Relaxed structures: HfTiO4

In HfTiO4, one O atom in 16 (next to 2 Hf and 1 Ti) was replaced by N or Cl. All runs used one cell of 24 atoms, in which the atoms and the lattice relaxed.

N substituting for O (next to 2 Hf and 1 Ti) in HfTiO4 (P-421m), 1 in 16, spin-polarized, relaxed in r2SCAN (VASP):
24
Lattice="4.703 -4.703 0 4.7573 4.7573 0.0056 -4.7265 -0.0235 6.1878" pbc="T T T"
O 0.935 -1.416 0.641
O 3.778 -3.277 0.722
Ti 7.038 -0.017 0.748
O 3.795 1.444 0.711
O 5.688 -1.366 0.765
Ti 2.446 0.095 0.752
O 3.241 -0.898 2.245
O 1.453 0.89 2.245
Hf 4.7 -2.355 2.301
O 6.2 0.951 2.27
Hf 4.803 2.451 2.279
O 3.302 3.848 2.27
O 0.884 -1.467 3.937
Hf -2.343 0.009 3.891
Hf 2.311 -0.04 3.894
O -0.89 1.462 3.936
N 3.82 1.469 3.942
O 0.932 3.283 3.935
Ti 0.069 2.42 5.434
O 1.402 -3.766 5.479
Ti -0.058 -2.41 5.459
O -1.415 -0.949 5.479
O 3.29 -0.929 5.493
O 1.423 0.939 5.493

N substituting for O (next to 2 Hf and 1 Ti) in HfTiO4 (P-421m), 1 in 16, spin-polarized, relaxed in PBEsol (Quantum ESPRESSO):
24
Lattice="4.7027 -4.7027 0 4.7589 4.7589 0.0099 -4.7244 -0.0217 6.1735" pbc="T T T"
O 5.693 3.342 0.637
O 3.777 -3.277 0.711
Ti 7.016 -0.038 0.748
O 3.795 1.444 0.707
O 5.694 -1.36 0.766
Ti 2.463 0.111 0.751
O 3.241 -0.895 2.233
O 1.456 0.889 2.233
Hf 4.692 -2.362 2.293
O 6.207 0.954 2.261
Hf 4.807 2.456 2.287
O 3.306 3.855 2.261
O 0.885 -1.466 3.94
Hf -2.34 0.012 3.884
Hf 2.32 -0.031 3.89
O -0.887 1.464 3.938
N 3.825 1.474 3.94
O 0.933 3.284 3.933
Ti -0.082 -2.433 5.43
Ti 0.086 2.437 5.425
O 1.405 -3.761 5.48
O -1.409 -0.947 5.48
O 3.296 -0.925 5.491
O 1.426 0.945 5.491

Cl substituting for O (next to 2 Hf and 1 Ti) in HfTiO4 (P-421m), 1 in 16, spin-polarized, relaxed in r2SCAN (VASP):
24
Lattice="4.6739 -4.6739 0 4.9197 4.9197 0.0089 -4.7912 -0.1174 6.2568" pbc="T T T"
O 5.857 3.52 0.546
O 3.81 -3.201 0.7
Ti 2.535 0.198 0.756
Ti 7.298 0.288 0.759
O 3.899 1.563 0.794
O 5.715 -1.296 0.853
Hf 5.014 2.677 2.092
O 3.177 -0.929 2.292
O 1.408 0.84 2.292
O 6.376 1.151 2.301
O 3.488 4.039 2.301
Hf 4.708 -2.303 2.414
Hf 2.118 -0.219 3.947
Hf -2.399 -0.062 3.936
O 1.024 3.361 3.935
O 0.748 -1.589 3.977
O -0.894 1.443 3.972
Cl 3.824 1.487 3.951
Ti 0.084 2.421 5.43
O 3.258 -0.929 5.519
O 1.408 0.922 5.519
O 1.433 -3.747 5.577
O -1.41 -0.904 5.577
Ti 0.066 -2.271 5.757

Cl substituting for O (next to 2 Hf and 1 Ti) in HfTiO4 (P-421m), 1 in 16, spin-polarized, relaxed in PBEsol (Quantum ESPRESSO):
24
Lattice="4.6724 -4.6724 0 4.9204 4.9204 0.0033 -4.7944 -0.122 6.2339" pbc="T T T"
O 5.856 3.52 0.509
O 3.793 -3.216 0.686
Ti 2.535 0.199 0.746
Ti 7.344 0.336 0.738
O 3.901 1.565 0.778
O 5.706 -1.303 0.853
Hf 5.021 2.684 2.072
O 3.163 -0.939 2.28
O 1.398 0.827 2.28
O 6.383 1.151 2.265
O 3.487 4.046 2.265
Hf 4.707 -2.302 2.409
Hf 2.117 -0.219 3.934
Hf -2.415 -0.079 3.92
Cl 3.823 1.487 3.925
O 1.02 3.356 3.927
O 0.739 -1.597 3.97
O -0.898 1.438 3.978
Ti 0.066 2.402 5.418
O 3.255 -0.919 5.527
O 1.417 0.919 5.527
O 1.422 -3.749 5.558
O -1.412 -0.914 5.558
Ti 0.074 -2.262 5.729
